Trigonal Mo5S6 from first principles

Mo5S6 was derived from Cr5S6 (P-31c) by replacing Cr by Mn, then replacing Mn by Mo.

How was it computed?
PBEsol: plane-wave DFT (GPAW), gave the structure
PET-OMat-S: machine-learned potential, relaxed for itself
r2SCAN: meta-GGA DFT (VASP), relaxed for itself
OFR2: meta-GGA DFT (VASP), relaxed for itself

Computing times, on virtual CPUs of a shared Intel Xeon server
Method | k-points | One run
PBEsol (GPAW) | 7×7×3 | 3.8 min on 8 CPUs
r2SCAN (VASP) | 7×7×3 | not given
OFR2 (VASP) | 7×7×3 | not given
HSE06 (VASP) | 4×4×2 | not given
PET-OMat-S | n/a | under 1 s on 1 CPU
PBEsol+DMFT (w2dynamics) | 8×8×4 | not given
One run is the wall time to compute the 22-atom cell from scratch, at fixed geometry with those k-points, plus any analysis of its bands, orbitals and charges, which differs between methods. DMFT's k-points and times are for primitive cells, which can have fewer atoms, and one run covers its bands and all the iterations of its loop.

A machine-learned potential finds that this structure, once disturbed, distorts and gains at least 71 meV per atom. The formation energy's elemental references include the S8 molecule. OFR2 is an orbital-free form of r2SCAN, made for metals, which takes the density's Laplacian in place of the kinetic energy density. The density of states is a broadened average over interpolated bands, and can be 20% or more from the value at the Fermi level itself.

Where are the atoms?
Trigonal, P-31c (No. 163), with a = 5.529 Å, c = 12.416 Å
S 12i (0.3463, 0.0148, 0.1292)
Mo 2a (0, 0, 1/4), 2b (0, 0, 0), 2c (1/3, 2/3, 1/4), 4f (2/3, 1/3, 0.0011)

What does the calculation predict?
Property | PBEsol | PET-OMat-S | r2SCAN | OFR2
Formation energy (eV/atom) | −0.637 | −0.446 | n/a | −0.581
Volume per atom (Å³) | 14.94 | 15.46 | 15.46 | 15.26
Density of states within 0.4 eV of E_F (states/eV per atom) | 0.64 | n/a | 0.63 | 0.65

It has no band gap in PBEsol, and the states at the Fermi level are mainly Mo d. Dynamical mean-field theory (PBEsol+DMFT in w2dynamics; U = 3.2 eV and J = 0.53 eV on Mo d; a static U of 3 eV on S p) describes the paramagnet at 600 K. Such results depend on U and J, and some true Mott insulators stay metals. The paramagnet is a Fermi liquid. It has a mass enhancement of 1.1 and no large unscreened d moment.

What is known of its stability?
At 0 K, PET-OMat-S finds it unstable, with imaginary vibration at the zone centre (down to 102i cm⁻¹).